Relaxed structures: Pb8SSe7

One point defect at a time was put into Pb8SSe7: S-on-Se antisite (site 2 of 4); S-on-Se antisite (site 3 of 4); Pb vacancy (site 2 of 4). The perfect cell has 32 atoms. Its lattice was held, and the atoms relaxed.

Pb8SSe7 (Pmmm), relaxed in r2SCAN:
{"group": "Pmmm", "cell": {"a": 4.347, "b": 8.695, "c": 12.333}, "sites": [["Pb", "2m", 0, 0.2567, 0], ["Pb", "2n", 0, 0.2507, 0.5], ["Pb", "2s", 0.5, 0, 0.2492], ["Pb", "2t", 0.5, 0.5, 0.2459], ["S", "1f", 0.5, 0.5, 0], ["Se", "1b", 0.5, 0, 0], ["Se", "1d", 0.5, 0, 0.5], ["Se", "1h", 0.5, 0.5, 0.5], ["Se", "4u", 0, 0.2505, 0.2494]]}

Pb8SSe7 (Pmmm), relaxed in PBEsol:
{"group": "Pmmm", "cell": {"a": 4.293, "b": 8.587, "c": 12.19}, "sites": [["Pb", "2m", 0, 0.2569, 0], ["Pb", "2n", 0, 0.2506, 0.5], ["Pb", "2s", 0.5, 0, 0.2492], ["Pb", "2t", 0.5, 0.5, 0.2459], ["S", "1f", 0.5, 0.5, 0], ["Se", "1b", 0.5, 0, 0], ["Se", "1d", 0.5, 0, 0.5], ["Se", "1h", 0.5, 0.5, 0.5], ["Se", "4u", 0, 0.2504, 0.2495]]}

Pb8SSe7 (Pmmm), relaxed in r2SCAN+rVV10:
{"group": "Pmmm", "cell": {"a": 4.32, "b": 8.642, "c": 12.262}, "sites": [["Pb", "2m", 0, 0.2568, 0], ["Pb", "2n", 0, 0.2507, 0.5], ["Pb", "2s", 0.5, 0, 0.2493], ["Pb", "2t", 0.5, 0.5, 0.246], ["S", "1f", 0.5, 0.5, 0], ["Se", "1b", 0.5, 0, 0], ["Se", "1d", 0.5, 0, 0.5], ["Se", "1h", 0.5, 0.5, 0.5], ["Se", "4u", 0, 0.2505, 0.2495]]}

A neutral S-on-Se antisite (site 2 of 4) in Pb8SSe7 (Pmmm), 32-atom cell, relaxed in r2SCAN:
{"group": "Cmmm", "cell": {"a": 8.694, "b": 24.666, "c": 8.695}, "sites": [["Pb", "4i", 0, 0.1261, 0], ["Pb", "4i", 0, 0.3773, 0], ["Pb", "4j", 0, 0.1259, 0.5], ["Pb", "4j", 0, 0.3723, 0.5], ["Pb", "8m", 0.25, 0.25, 0.2564], ["Pb", "8o", 0.2465, 0.5, 0.2473], ["S", "2b", 0, 0.5, 0], ["S", "4j", 0, 0.2501, 0.5], ["Se", "2a", 0, 0, 0], ["Se", "2c", 0, 0.5, 0.5], ["Se", "2d", 0, 0, 0.5], ["Se", "4i", 0, 0.2512, 0], ["Se", "16r", 0.2499, 0.3748, 0.2503]]}

A neutral S-on-Se antisite (site 2 of 4) in Pb8SSe7 (Pmmm), 32-atom cell, relaxed in PBEsol:
{"group": "Cmmm", "cell": {"a": 8.586, "b": 24.38, "c": 8.587}, "sites": [["Pb", "4i", 0, 0.1225, 0], ["Pb", "4i", 0, 0.3738, 0], ["Pb", "4j", 0, 0.1277, 0.5], ["Pb", "4j", 0, 0.374, 0.5], ["Pb", "8m", 0.25, 0.25, 0.2566], ["Pb", "8o", 0.2465, 0, 0.2472], ["S", "2a", 0, 0, 0], ["S", "4j", 0, 0.2501, 0.5], ["Se", "2b", 0, 0.5, 0], ["Se", "2c", 0, 0.5, 0.5], ["Se", "2d", 0, 0, 0.5], ["Se", "4i", 0, 0.2486, 0], ["Se", "16r", 0.25, 0.1251, 0.2502]]}

A neutral S-on-Se antisite (site 2 of 4) in Pb8SSe7 (Pmmm), 32-atom cell, relaxed in r2SCAN+rVV10:
{"group": "Cmmm", "cell": {"a": 8.641, "b": 24.524, "c": 8.642}, "sites": [["Pb", "4i", 0, 0.1226, 0], ["Pb", "4i", 0, 0.3739, 0], ["Pb", "4j", 0, 0.1276, 0.5], ["Pb", "4j", 0, 0.374, 0.5], ["Pb", "8m", 0.25, 0.25, 0.2564], ["Pb", "8o", 0.2465, 0, 0.2473], ["S", "2a", 0, 0, 0], ["S", "4j", 0, 0.25, 0.5], ["Se", "2b", 0, 0.5, 0], ["Se", "2c", 0, 0.5, 0.5], ["Se", "2d", 0, 0, 0.5], ["Se", "4i", 0, 0.2487, 0], ["Se", "16r", 0.25, 0.1251, 0.2502]]}

A neutral S-on-Se antisite (site 3 of 4) in Pb8SSe7 (Pmmm), 32-atom cell, relaxed in r2SCAN:
{"group": "Cmmm", "cell": {"a": 8.694, "b": 24.666, "c": 8.695}, "sites": [["Pb", "4i", 0, 0.1217, 0], ["Pb", "4i", 0, 0.3747, 0], ["Pb", "4j", 0, 0.1237, 0.5], ["Pb", "4j", 0, 0.3783, 0.5], ["Pb", "8m", 0.25, 0.25, 0.2503], ["Pb", "8o", 0.2464, 0, 0.2533], ["S", "2a", 0, 0, 0], ["S", "2c", 0, 0.5, 0.5], ["S", "2d", 0, 0, 0.5], ["Se", "2b", 0, 0.5, 0], ["Se", "4i", 0, 0.2487, 0], ["Se", "4j", 0, 0.2501, 0.5], ["Se", "16r", 0.25, 0.1245, 0.2503]]}

A neutral S-on-Se antisite (site 3 of 4) in Pb8SSe7 (Pmmm), 32-atom cell, relaxed in PBEsol:
{"group": "Cmmm", "cell": {"a": 8.586, "b": 24.38, "c": 8.587}, "sites": [["Pb", "4i", 0, 0.1216, 0], ["Pb", "4i", 0, 0.3746, 0], ["Pb", "4j", 0, 0.1237, 0.5], ["Pb", "4j", 0, 0.3782, 0.5], ["Pb", "8m", 0.25, 0.25, 0.2503], ["Pb", "8o", 0.2464, 0, 0.2535], ["S", "2a", 0, 0, 0], ["S", "2c", 0, 0.5, 0.5], ["S", "2d", 0, 0, 0.5], ["Se", "2b", 0, 0.5, 0], ["Se", "4i", 0, 0.2485, 0], ["Se", "4j", 0, 0.2502, 0.5], ["Se", "16r", 0.25, 0.1246, 0.2502]]}

A neutral S-on-Se antisite (site 3 of 4) in Pb8SSe7 (Pmmm), 32-atom cell, relaxed in r2SCAN+rVV10:
{"group": "Cmmm", "cell": {"a": 8.641, "b": 24.524, "c": 8.642}, "sites": [["Pb", "4i", 0, 0.1217, 0], ["Pb", "4i", 0, 0.3746, 0], ["Pb", "4j", 0, 0.1237, 0.5], ["Pb", "4j", 0, 0.3782, 0.5], ["Pb", "8m", 0.25, 0.25, 0.2503], ["Pb", "8o", 0.2465, 0, 0.2534], ["S", "2a", 0, 0, 0], ["S", "2c", 0, 0.5, 0.5], ["S", "2d", 0, 0, 0.5], ["Se", "2b", 0, 0.5, 0], ["Se", "4i", 0, 0.2486, 0], ["Se", "4j", 0, 0.2502, 0.5], ["Se", "16r", 0.25, 0.1246, 0.2502]]}

A neutral Pb vacancy (site 2 of 4) in Pb8SSe7 (Pmmm), 32-atom cell, relaxed in r2SCAN:
31
Lattice="8.6939 0 0 0 -8.6949 0 -4.347 0 -12.3332" pbc="T T T"
Se 2.173 0 -12.308
Pb -0.024 -6.501 -12.238
Pb 4.371 -6.501 -12.238
Pb -0.024 -2.194 -12.238
Pb 4.371 -2.194 -12.238
Pb -2.173 -4.347 -9.308
Pb 2.173 -4.347 -9.282
Pb 2.173 0 -9.289
Se -0.003 -6.513 -9.25
Se 4.35 -6.513 -9.25
Se -0.003 -2.182 -9.25
Se 4.35 -2.182 -9.25
Pb -0.02 -6.541 -6.308
Pb 4.367 -6.541 -6.308
Pb -0.02 -2.154 -6.308
Pb 4.367 -2.154 -6.308
Se -2.173 -4.347 -6.199
Se 2.173 0 -6.202
Se 2.173 -4.347 -6.141
Se 6.52 0 -6.07
Se -0.001 -6.512 -3.067
Se 4.348 -6.512 -3.067
Se -0.001 -2.183 -3.067
Se 4.348 -2.183 -3.067
Pb 6.52 0 -3.13
Pb 2.173 -4.347 -3.004
Pb 2.173 0 -2.958
Pb 6.52 -4.347 -2.91
S 6.52 -4.347 -0.063
Se 2.173 0 -0.084
S 2.173 -4.347 -0.005

A neutral Pb vacancy (site 2 of 4) in Pb8SSe7 (Pmmm), 32-atom cell, relaxed in PBEsol:
31
Lattice="8.5859 0 0 0 -8.5868 0 -4.2929 0 -12.1898" pbc="T T T"
Se 2.146 0 -12.176
Pb -0.017 -6.412 -12.112
Pb 4.31 -6.412 -12.112
Pb -0.017 -2.175 -12.112
Pb 4.31 -2.175 -12.112
Pb -2.146 -4.293 -9.203
Pb 2.146 -4.293 -9.187
Pb 2.146 0 -9.173
Se -0.012 -6.427 -9.146
Se 4.305 -6.427 -9.146
Se -0.012 -2.159 -9.146
Se 4.305 -2.159 -9.146
Pb -0.015 -6.457 -6.201
Pb 4.308 -6.457 -6.201
Pb -0.015 -2.129 -6.201
Pb 4.308 -2.129 -6.201
Se -2.146 -4.293 -6.099
Se 2.146 -4.293 -6.057
Se 2.146 0 -6.119
Se 6.439 0 -6.015
Pb 6.439 0 -3.091
Se 0 -6.43 -3.043
Se 4.293 -6.43 -3.043
Pb 2.146 -4.293 -2.975
Se 0 -2.156 -3.043
Se 4.293 -2.156 -3.043
Pb 6.439 -4.293 -2.926
Pb 2.146 0 -2.938
Se 2.146 0 -0.069
S 2.146 -4.293 0.001
S 6.439 -4.293 -0.044

A neutral Pb vacancy (site 2 of 4) in Pb8SSe7 (Pmmm), 32-atom cell, relaxed in r2SCAN+rVV10:
31
Lattice="8.641 0 0 0 -8.6416 0 -4.3205 0 -12.2618" pbc="T T T"
Pb -0.022 -6.459 -12.173
Pb 4.343 -6.459 -12.173
Pb -0.022 -2.183 -12.173
Pb 4.343 -2.183 -12.173
Se 2.16 0 -12.246
Pb -2.16 -4.321 -9.258
Se -0.011 -6.481 -9.197
Se 4.332 -6.481 -9.197
Pb 2.16 -4.321 -9.24
Se -0.011 -2.161 -9.197
Se 4.332 -2.161 -9.197
Pb 2.16 0 -9.232
Pb -0.019 -6.501 -6.253
Pb 4.34 -6.501 -6.253
Pb -0.019 -2.14 -6.253
Pb 4.34 -2.14 -6.253
Se 2.16 0 -6.157
Se -2.16 -4.321 -6.145
Se 2.16 -4.321 -6.102
Se 6.481 0 -6.059
Se 0 -6.473 -3.057
Se 4.321 -6.473 -3.057
Se 0 -2.169 -3.057
Se 4.321 -2.169 -3.057
Pb 6.481 0 -3.113
Pb 2.16 -4.321 -2.996
Pb 6.481 -4.321 -2.921
Pb 2.16 0 -2.945
Se 2.16 0 -0.063
S 2.16 -4.321 0
S 6.481 -4.321 -0.049
